Relaxed structures: Cd6S3Se2Te

One point defect at a time was put into Cd6S3Se2Te: S-on-Se antisite (site 2 of 2); Te interstitial. The perfect cell has 36 atoms. Its lattice was held, and the atoms relaxed.

Cd6S3Se2Te (Cm), relaxed in PBEsol (VASP):
{"group": "Cm", "cell": {"a": 15.739, "b": 4.268, "c": 10.142, "beta": 105.38}, "sites": [["Cd", "2a", 0.0586, 0.5, 0.1079], ["Cd", "2a", 0.1074, 0.5, 0.7285], ["Cd", "2a", 0.2096, 0, 0.432], ["Cd", "2a", 0.2792, 0, 0.069], ["Cd", "2a", 0.3959, 0.5, 0.7955], ["Cd", "2a", 0.4477, 0.5, 0.368], ["S", "2a", 0.1487, 0, 0.175], ["S", "2a", 0.4348, 0, 0.2276], ["S", "2a", 0.4872, 0, 0.854], ["Se", "2a", 0.092, 0, 0.572], ["Se", "2a", 0.2634, 0.5, 0.9114], ["Te", "2a", 0.3214, 0.5, 0.5132]]}

A neutral S-on-Se antisite (site 2 of 2) in Cd6S3Se2Te (Cm), 36-atom cell, relaxed in PBEsol (VASP):
36
Lattice="-2.6717 0 9.7833 -7.8693 -6.4019 0.0146 7.8693 -6.4019 -0.0146" pbc="T T T"
Cd 4.198 -8.536 0.676
Cd -3.655 -6.397 0.68
Cd 4.215 -4.273 0.665
Cd 0.634 -10.666 1.049
Cd 0.634 -6.406 1.049
Cd 0.637 -2.134 1.049
S 1.863 -8.536 1.743
S -5.995 -6.4 1.72
S 1.874 -4.269 1.705
S -1.632 -10.661 2.242
S -1.632 -6.411 2.242
S -1.636 -2.134 2.226
Cd 6.054 -6.405 3.589
Cd -1.815 -4.264 3.603
Cd -1.759 -8.536 3.655
Cd -5.721 -6.405 4.234
Cd 2.148 -4.265 4.219
Cd 2.064 -8.536 4.278
Te -4.169 -8.536 5.029
Te 3.667 -6.417 5.013
Te -4.202 -4.252 5.027
S -0.091 -8.536 5.59
Se -7.952 -6.384 5.608
Se -0.082 -4.286 5.593
Cd -0.24 -10.602 7.073
Cd -0.24 -6.47 7.073
Cd -0.255 -2.134 7.115
Cd -3.768 -8.536 7.792
Cd 4.116 -6.392 7.77
Cd -3.753 -4.278 7.785
S -2.46 -10.659 8.342
S -2.46 -6.413 8.342
S -2.481 -2.134 8.35
Se -6.161 -8.536 8.923
Se 1.707 -6.411 8.896
Se -6.162 -4.259 8.911

A neutral Te interstitial in Cd6S3Se2Te (Cm), 36-atom cell, relaxed in PBEsol (VASP):
37
Lattice="-2.6717 0 9.7833 -7.8693 -6.4019 0.0146 7.8693 -6.4019 -0.0146" pbc="T T T"
Cd 4.396 -8.544 0.548
Cd 4.078 -4.263 0.653
Cd -3.687 -6.517 0.917
Cd 0.61 -6.362 1.018
Cd 0.546 -10.685 1.073
Cd 0.577 -2.072 1.1
S 1.916 -8.525 1.175
S 1.789 -4.226 1.736
S -6.055 -6.373 1.838
S -1.764 -10.712 2.129
S -1.578 -6.381 2.297
S -1.646 -2.071 2.31
Cd -1.948 -8.519 3.529
Cd 2.498 -8.51 3.585
Cd -1.716 -4.242 3.623
Cd 6.078 -6.302 3.655
Cd 2.202 -4.194 4.231
Se 0.217 -9.587 4.377
Cd -5.806 -6.258 4.37
Te 3.631 -6.412 4.934
Te -4.102 -4.192 4.981
Te -4.202 -8.426 5.075
Se -0.024 -4.151 5.62
Se -8.017 -6.353 5.754
Te 0.873 -8.455 6.587
Cd -0.51 -6.181 7.144
Cd -0.341 -2.085 7.203
Cd -0.326 -10.778 7.508
Cd 3.99 -6.436 7.715
Cd -3.892 -4.182 7.75
Cd -3.826 -8.531 7.846
S -2.652 -10.716 8.378
S -2.658 -6.327 8.355
S -2.573 -2.107 8.406
Se 1.65 -6.354 8.901
Se -6.225 -8.515 8.979
Se -6.088 -4.46 9.148
